Computed properties of Y5ScSb6 (C2/m)

The starting structure is a calculated one from the Alexandria database (agm006121451).

VASP relaxed the cell in r2SCAN, with PBE PAW potentials (Sc_sv, Y_sv, Sb), a 450 eV cutoff, Gaussian smearing of 0.1 eV. A copy was also relaxed with PBEsol (VASP) and the machine-learned potential PET-OMat-S.

Computing times, on virtual CPUs of a shared Intel Xeon server
Method | k-points | One run
r2SCAN (VASP) | 5×5×5 | not given
r2SCAN (GPAW) | 5×5×5 | 20 min on 8 CPUs
PBEsol (VASP) | 5×5×5 | not given
HLE17 (VASP) | 5×5×5 | not given
HSE06 (VASP) | 6×6×6 | not given
PET-OMat-S | n/a | under 1 s on 1 CPU
One run is the wall time to compute the 12-atom cell from scratch, at fixed geometry with those k-points, plus any analysis of its bands, orbitals and charges, which differs between methods. HSE06 (VASP) takes its exact exchange from every second k-point along each axis.

The density of states is a broadened average over interpolated bands, and can be 20% or more from the value at the Fermi level itself. The k-mesh alone can make changes of about 3% in the density of states, so its trend here is hardly resolved.

Property | Method and value
Formation energy (eV/atom) | r2SCAN gives −1.353, PBEsol gives −1.151, PET-OMat-S gives −1.118
Volume per atom (Å³) | r2SCAN gives 29.24, PBEsol gives 27.96, PET-OMat-S gives 29.20
Bulk modulus (GPa) | PET-OMat-S gives 58
Density of states within 0.4 eV of E_F (states/eV per atom) | r2SCAN gives 0.13, PBEsol gives 0.18

It has no band gap in r2SCAN, and the states at the Fermi level are mainly Y d and Sb p. It has none in HSE06 either.

At 0 K, PET-OMat-S finds no imaginary vibration at the zone centre.

data_Y5ScSb6
_symmetry_space_group_name_H-M 'C2/m'
_symmetry_Int_Tables_number 12
_cell_length_a 7.545
_cell_length_b 13.066
_cell_length_c 7.55
_cell_angle_alpha 90
_cell_angle_beta 109.47
_cell_angle_gamma 90
loop_
_atom_site_label
_atom_site_fract_x
_atom_site_fract_y
_atom_site_fract_z
Sc1 0 0.5 0.5
Y1 0 0 0
Y2 0 0.3306 0
Y3 0 0.1658 0.5
Sb1 0.7428 0 0.2531
Sb2 0.256 0.1629 0.2556